Relaxed structures: Ba7CaZr8O24

In Ba7CaZr8O24, every Zr atom was replaced by Sn, Hf or Pb. Each began in the structure of Ba7CaZr8O24, and the atoms and the lattice relaxed within its symmetry.

Ba7CaPb8O24 (Pm-3m), held on the lattice of Ba7CaZr8O24, relaxed in PBE (Quantum ESPRESSO):
{"group": "Pm-3m", "cell": {"a": 8.439}, "sites": [["Ba", "1a", 0, 0, 0], ["Ba", "3c", 0, 0.5, 0.5], ["Ba", "3d", 0, 0, 0.5], ["Ca", "1b", 0.5, 0.5, 0.5], ["O", "12i", 0, 0.251, 0.251], ["O", "12j", 0.2556, 0.2556, 0.5], ["Pb", "8g", 0.2509, 0.2509, 0.2509]]}
